Crystal record: RuCo2PtSi8 (R3m)

RuCo2PtSi8 was built from RuCo2NiSi8 (R3m; itself made from CoSi2 by substitution) by replacing Ni by Pt.

Method
We optimised the atoms and lattice with plane-wave PBE in VASP, keeping the symmetry. For comparison we relaxed it with the machine-learned potential PET-OMat-S.

Computing times, on virtual CPUs of a shared server
Method | k-points | One run
PBE (VASP) | 10×10×10 | 1.9 min on 8 CPUs
LAK (VASP) | 10×10×10 | 5.5 min on 16 CPUs
PET-OMat-S | n/a | under 1 s on 1 CPU
One run is the wall time to compute the 12-atom cell from scratch, at fixed geometry with those k-points, plus any analysis of its bands, orbitals and charges, which differs between methods.

A machine-learned potential finds that this structure, once disturbed, distorts and gains at least 5 meV per atom. The density of states is a broadened average over interpolated bands, and can be 20% or more from the value at the Fermi level itself. The properties listed below are for a state with no moment on Co.

Structure
The crystal is trigonal, R3m (No. 160, hexagonal axes), with a = 3.860 Å, c = 39.716 Å. Its sites are Si 3a (0, 0, 0.0619), 3a (0, 0, 0.6891), 3a (0, 0, 0.8041), 3a (0, 0, 0.4335), 3a (0, 0, 0.5584), 3a (0, 0, 0.1878), 3a (0, 0, 0.3186), 3a (0, 0, 0.9464); Co 3a (0, 0, 0.0030), 3a (0, 0, 0.7470); Pt 3a (0, 0, 0.2533); Ru 3a (0, 0, 0.4971).

Properties
Property | PBE | PET-OMat-S
Formation energy (eV/atom) | −0.411 | −0.408
Volume per atom (Å³) | 14.23 | 14.31
Bulk modulus (GPa) | n/a | 150
Density of states within 0.4 eV of E_F (states/eV per atom) | 0.35 | n/a

It has no band gap in PBE.

Stability
At 0 K, PET-OMat-S finds it unstable, with imaginary vibration in a supercell of 48 atoms (down to 101i cm⁻¹).